Relaxed structures: MoO2

Films of MoO2 with (100) faces were cut to different thicknesses. Each has the bulk's composition, and bare surfaces. The in-plane lattice was held at the bulk's, and all atoms relaxed.

The (100) surface of MoO2 (P42/mnm), 4.7 Å film, spin-polarized, relaxed in PBE (GPAW):
6
Lattice="4.6657 0 0 0 3.1939 0 0 0 17.1559" pbc="T T F"
O 3.028 1.597 6.439
Mo 2.552 0 7.393
O 1.419 1.597 8.29
O 3.751 0 8.866
Mo 0.219 1.597 9.763
O 0.695 0 10.717

The (100) surface of MoO2 (P42/mnm), 9.3 Å film, spin-polarized, relaxed in PBE (GPAW):
12
Lattice="4.6657 0 0 0 3.1939 0 0 0 21.824" pbc="T T F"
O 2.949 1.599 6.405
Mo 2.485 0.001 7.398
O 1.401 1.597 8.278
O 3.795 0.001 8.8
Mo 0.072 1.597 9.74
O 0.963 0.001 10.636
O 3.296 1.597 11.188
Mo 2.405 0.001 12.084
O 1.462 1.597 13.024
O 3.734 0.001 13.546
Mo 0.152 1.597 14.426
O 0.616 3.193 15.419
